Computed properties of Sr2CuZnO4 (P4/mmm)

Sr2CuZnO4 was built from Ba2CuZnO4 (P4/mmm) by replacing Ba by Sr.

Method
Structure relaxed by r2SCAN in a DFT program. Relaxed separately: the hybrid HSE06, PBEsol and the machine-learned potential SevenNet-l3i5.

Computing times, on virtual CPUs of a shared Intel Xeon server
Method | k-points | One run
r2SCAN | 10×10×4 | 2.2 min on 1 CPU
PBEsol | 10×10×4 | 1.8 min on 1 CPU
r2SCAN (second run) | 10×10×4 | 2.1 min on 2 CPUs
HSE06 | 8×8×3 | 2 min on 2 CPUs
SevenNet-l3i5 | n/a | 1.2 s on 1 CPU
PBEsol+DMFT (w2dynamics) | 10×10×4 | not given
One run is the wall time to compute the 8-atom cell from scratch, at fixed geometry with those k-points, plus any analysis of its bands, orbitals and charges, which differs between methods. DMFT's k-points and times are for primitive cells, which can have fewer atoms, and one run covers its bands and all the iterations of its loop.

HSE06 tends to make a metal's bands too wide and its moments too large, so a GGA is often nearer to measurement. The density of states is a broadened average over interpolated bands, and can be 20% or more from the value at the Fermi level itself. A review of the runs doubts the band gap from PBEsol+DMFT (w2dynamics), as the run may have ended in a false, metastable or unconverged electronic or spin state. A review of the runs doubts the band gap from PBEsol+DMFT (w2dynamics), as the result may have an error that comes from the set-up or the analysis.

Structure
{"space_group": "P4/mmm (No. 123)", "abc_angstrom": [3.776, 3.776, 8.889], "angles": [90, 90, 90], "sites": [["O", "2f", 0, 0.5, 0], ["O", "2h", 0.5, 0.5, 0.3029], ["Cu", "1c", 0.5, 0.5, 0], ["Zn", "1d", 0.5, 0.5, 0.5], ["Sr", "2g", 0, 0, 0.1938]]}

Stability
At 0 K, r2SCAN finds no imaginary vibration at the zone centre.

Properties
Property | Method and value
Formation energy (eV/atom) | r2SCAN gives −1.991, HSE06 gives −1.774, PBEsol gives −1.847, SevenNet-l3i5 gives −1.790
Volume per atom (Å³) | r2SCAN gives 15.85, HSE06 gives 16.07, PBEsol gives 15.56, SevenNet-l3i5 gives 16.44
Bulk modulus (GPa) | PBEsol gives 78, SevenNet-l3i5 gives 67
Density of states at E_F (states/eV per atom) | r2SCAN gives 0.08, HSE06 gives 0.07, PBEsol gives 0.08
Shear modulus (GPa) | PBEsol gives 30, SevenNet-l3i5 gives 30
Highest phonon at Γ (cm⁻¹) | r2SCAN gives 764, PBEsol gives 749, SevenNet-l3i5 gives 726

It has no band gap in r2SCAN, and the states at the Fermi level are mainly Cu d and O p. It has none in HSE06 either. Dynamical mean-field theory (PBEsol+DMFT in w2dynamics; U = 9.4 eV and J = 0.98 eV on Cu d; a static U of 8 eV on O p) describes the paramagnet at 600 K. Such results depend on U and J, and a gap is typically 0.6 eV off. The paramagnet is an insulator, whose states are 67% Cu d just below the gap and 23% just above. It has a gap of about 0.3 eV and no large unscreened d moment.